Relaxed structures: Sr2TiPbO6

In Sr2TiPbO6, every Pb atom was replaced by Sn or Hf. Each began in the structure of Sr2TiPbO6, and the atoms and the lattice relaxed within its symmetry.

Sr2TiSnO6 (Amm2), unstable to distortion according to a learned potential, relaxed in PBE (Quantum ESPRESSO):
{"group": "Amm2", "cell": {"a": 7.985, "b": 5.728, "c": 5.773}, "sites": [["O", "4c", 0.2597, 0, 0.4809], ["O", "4d", 0, 0.247, 0.2399], ["O", "4e", 0.5, 0.2457, 0.7342], ["Sn", "2a", 0, 0, 0.4953], ["Sr", "4c", 0.2586, 0, 0.0153], ["Ti", "2b", 0.5, 0, 0.524]]}
